CaPdO3 (Cmcm)

The starting structure is a calculated one from the Open Quantum Materials Database.

How was it computed?
The geometry is from r2SCAN (our DFT code, 500 eV cutoff) under symmetry constraints. Single-point runs followed with the hybrid HSE06 (our DFT code). Values from PBEsol (our DFT code) and the machine-learned potential SevenNet-0+D3(BJ) follow a separate relaxation.

Computing times, on virtual CPUs of a shared AMD EPYC server
Method | k-points | One run
r2SCAN (our DFT code) | 8×8×3 | 36 s on 1 CPU
PBEsol (our DFT code) | 8×8×3 | 20 s on 1 CPU
r2SCAN (our DFT code, second run) | 8×8×3 | 19 s on 1 CPU
TASK (VASP) | 8×8×3 | not given
HSE06 (our DFT code) | 5×5×2 | 46 s on 1 CPU
CAM-B3LYP (our DFT code) | 5×5×2 | 55 s on 1 CPU
SevenNet-0+D3(BJ) | n/a | under 1 s on 1 CPU
One run is the wall time to compute the 10-atom cell from scratch, at fixed geometry with those k-points, plus any analysis of its bands, orbitals and charges, which differs between methods.

Where are the atoms?
The crystal is orthorhombic, Cmcm (No. 63), with a = 3.096 Å, b = 9.829 Å, c = 7.368 Å. Its sites are O 4c (0, 0.078, 1/4), 8f (0, 0.370, 0.047); Ca 4c (0, 0.748, 1/4); Pd 4a (0, 0, 0). Ca has 8 O at 2.28 to 2.48 Å; Pd has 6 O at 2.00 to 2.03 Å.

What is known of its stability?
At 0 K, r2SCAN finds no imaginary vibration at the zone centre.

What does the calculation predict?
Band gap (eV): r2SCAN gives 1.09, HSE06 gives 2.50, PBEsol gives 0.72
Formation energy (eV/atom): r2SCAN gives −1.686, PBEsol gives −1.590, SevenNet-0+D3(BJ) gives −1.560
Volume per atom (Å³): r2SCAN gives 11.21, PBEsol gives 11.06, SevenNet-0+D3(BJ) gives 11.37
Bulk modulus (GPa): PBEsol gives 157, SevenNet-0+D3(BJ) gives 148
Harmonic-mean electron mass (m_e): r2SCAN gives 1.045, PBEsol gives 0.970
Harmonic-mean hole mass (m_e): r2SCAN gives 2.16, PBEsol gives 2.12
Shear modulus (GPa): PBEsol gives 77, SevenNet-0+D3(BJ) gives 63

In r2SCAN the gap is indirect; the valence edge is mainly O p and Pd d; the conduction edge is mainly Pd d and O p. CAM-B3LYP typically makes a semiconductor's gap 2.5 eV too wide. The hybrid CAM-B3LYP in our DFT code disagrees on the band gap, giving 5.65 eV.